Relaxed structures: Co5Al

Biaxial strain was applied to Co5Al in the (0001) plane. Positive strain is tensile. The atoms and the rest of the lattice relaxed, so that the only stress is the imposed one.

Co5Al (P-62m), spin-polarized, relaxed in LDA (GPAW):
{"group": "P-62m", "cell": {"a": 4.257, "c": 3.983}, "sites": [["Al", "1a", 0, 0, 0], ["Co", "2c", "1/3", "2/3", 0], ["Co", "3g", 0, 0.3406, 0.5]]}

Co5Al (P-62m), -2% biaxial strain in the (0001) plane, spin-polarized, relaxed in PBEsol (VASP):
{"group": "P-62m", "cell": {"a": 4.208, "c": 4.071}, "sites": [["Al", "1a", 0, 0, 0], ["Co", "2c", "1/3", "2/3", 0], ["Co", "3g", 0, 0.3384, 0.5]]}

Co5Al (P-62m), -2% biaxial strain in the (0001) plane, spin-polarized, relaxed in LDA (GPAW):
{"group": "P-62m", "cell": {"a": 4.172, "c": 4.031}, "sites": [["Al", "1a", 0, 0, 0], ["Co", "2c", "1/3", "2/3", 0], ["Co", "3g", 0, 0.3392, 0.5]]}

Co5Al (P-62m), -1% biaxial strain in the (0001) plane, spin-polarized, relaxed in PBEsol (VASP):
{"group": "P-62m", "cell": {"a": 4.251, "c": 4.046}, "sites": [["Al", "1a", 0, 0, 0], ["Co", "2c", "1/3", "2/3", 0], ["Co", "3g", 0, 0.3391, 0.5]]}

Co5Al (P-62m), -1% biaxial strain in the (0001) plane, spin-polarized, relaxed in LDA (GPAW):
{"group": "P-62m", "cell": {"a": 4.214, "c": 4.007}, "sites": [["Al", "1a", 0, 0, 0], ["Co", "2c", "1/3", "2/3", 0], ["Co", "3g", 0, 0.3398, 0.5]]}

Co5Al (P-62m), +1% biaxial strain in the (0001) plane, spin-polarized, relaxed in PBEsol (VASP):
{"group": "P-62m", "cell": {"a": 4.337, "c": 3.998}, "sites": [["Al", "1a", 0, 0, 0], ["Co", "2c", "1/3", "2/3", 0], ["Co", "3g", 0, 0.3409, 0.5]]}

Co5Al (P-62m), +1% biaxial strain in the (0001) plane, spin-polarized, relaxed in LDA (GPAW):
{"group": "P-62m", "cell": {"a": 4.3, "c": 3.958}, "sites": [["Al", "1a", 0, 0, 0], ["Co", "2c", "1/3", "2/3", 0], ["Co", "3g", 0, 0.3416, 0.5]]}

Co5Al (P-62m), +2% biaxial strain in the (0001) plane, spin-polarized, relaxed in PBEsol (VASP):
{"group": "P-62m", "cell": {"a": 4.38, "c": 3.974}, "sites": [["Al", "1a", 0, 0, 0], ["Co", "2c", "1/3", "2/3", 0], ["Co", "3g", 0, 0.3421, 0.5]]}

Co5Al (P-62m), +2% biaxial strain in the (0001) plane, spin-polarized, relaxed in LDA (GPAW):
{"group": "P-62m", "cell": {"a": 4.342, "c": 3.934}, "sites": [["Al", "1a", 0, 0, 0], ["Co", "2c", "1/3", "2/3", 0], ["Co", "3g", 0, 0.3429, 0.5]]}

Co5Al (P-62m), +2% biaxial strain in the (0001) plane, other dimensions held, spin-polarized, relaxed in PBEsol (VASP):
{"group": "P-62m", "cell": {"a": 4.38, "c": 4.022}, "sites": [["Al", "1a", 0, 0, 0], ["Co", "2c", "1/3", "2/3", 0], ["Co", "3g", 0, 0.3415, 0.5]]}

Co5Al (P-62m), +2% biaxial strain in the (0001) plane, other dimensions held, spin-polarized, relaxed in LDA (GPAW):
{"group": "P-62m", "cell": {"a": 4.342, "c": 3.982}, "sites": [["Al", "1a", 0, 0, 0], ["Co", "2c", "1/3", "2/3", 0], ["Co", "3g", 0, 0.3424, 0.5]]}
